Relaxed structures: Sr2MgZn

The outermost plane of Zn on both faces of a (110) film of Sr2MgZn was replaced by Ag, Cd or Hg. The film has 20 atoms in its cell. They relaxed, at the in-plane lattice that an earlier step gave it.

A (110) film of Sr2MgZn, about 14 Å thick (on the ordered crystal's own axes), relaxed in PBEsol:
20
Lattice="8.3774 0 0 0 5.4797 0 0 0 23.9595" pbc="T T F"
Sr 2.274 2.74 6.43
Sr 6.104 2.74 6.43
Zn 4.189 0 6.738
Mg 0 0 6.847
Zn 4.189 2.74 9.123
Mg 0 2.74 9.16
Sr 2.34 0 9.3
Sr 6.038 0 9.3
Mg 0 0 11.98
Zn 4.189 0 11.98
Sr 2.321 2.74 11.98
Sr 6.056 2.74 11.98
Sr 2.34 0 14.659
Sr 6.038 0 14.659
Mg 0 2.74 14.799
Zn 4.189 2.74 14.837
Mg 0 0 17.113
Zn 4.189 0 17.221
Sr 2.274 2.74 17.53
Sr 6.104 2.74 17.53

A (110) film of Sr2MgZn, about 14 Å thick (on the ordered crystal's own axes), with Ag for the outermost Zn, relaxed in PBEsol:
20
Lattice="8.3774 0 0 0 5.4797 0 0 0 24.1004" pbc="T T F"
Sr 2.266 2.74 6.474
Sr 6.112 2.74 6.474
Ag 4.189 0 6.843
Mg 0 0 6.911
Mg 0 2.74 9.205
Zn 4.189 2.74 9.167
Sr 2.333 0 9.363
Sr 6.044 0 9.363
Mg 0 0 12.05
Zn 4.189 0 12.05
Sr 2.318 2.74 12.05
Sr 6.059 2.74 12.05
Sr 2.333 0 14.738
Sr 6.044 0 14.738
Mg 0 2.74 14.896
Zn 4.189 2.74 14.933
Mg 0 0 17.189
Ag 4.189 0 17.257
Sr 2.266 2.74 17.627
Sr 6.112 2.74 17.627

A (110) film of Sr2MgZn, about 14 Å thick (on the ordered crystal's own axes), with Cd for the outermost Zn, relaxed in PBEsol:
20
Lattice="8.3774 0 0 0 5.4797 0 0 0 24.1004" pbc="T T F"
Sr 2.225 2.74 6.448
Sr 6.152 2.74 6.448
Cd 4.189 0 6.683
Mg 0 0 6.916
Zn 4.189 2.74 9.145
Mg 0 2.74 9.223
Sr 2.324 0 9.383
Sr 6.053 0 9.383
Mg 0 0 12.05
Zn 4.189 0 12.05
Sr 2.324 2.74 12.05
Sr 6.053 2.74 12.05
Sr 2.324 0 14.717
Sr 6.053 0 14.717
Mg 0 2.74 14.878
Zn 4.189 2.74 14.955
Mg 0 0 17.185
Cd 4.189 0 17.418
Sr 2.225 2.74 17.653
Sr 6.152 2.74 17.653

A (110) film of Sr2MgZn, about 14 Å thick (on the ordered crystal's own axes), with Hg for the outermost Zn, relaxed in PBEsol:
20
Lattice="8.3774 0 0 0 5.4797 0 0 0 24.1004" pbc="T T F"
Sr 2.262 2.74 6.466
Sr 6.115 2.74 6.466
Hg 4.189 0 6.734
Mg 0 0 6.913
Mg 0 2.74 9.212
Zn 4.189 2.74 9.211
Sr 2.328 0 9.374
Sr 6.049 0 9.374
Mg 0 0 12.05
Zn 4.189 0 12.05
Sr 2.321 2.74 12.05
Sr 6.056 2.74 12.05
Sr 2.328 0 14.726
Sr 6.049 0 14.726
Mg 0 2.74 14.888
Zn 4.189 2.74 14.89
Mg 0 0 17.187
Hg 4.189 0 17.366
Sr 2.262 2.74 17.635
Sr 6.115 2.74 17.635
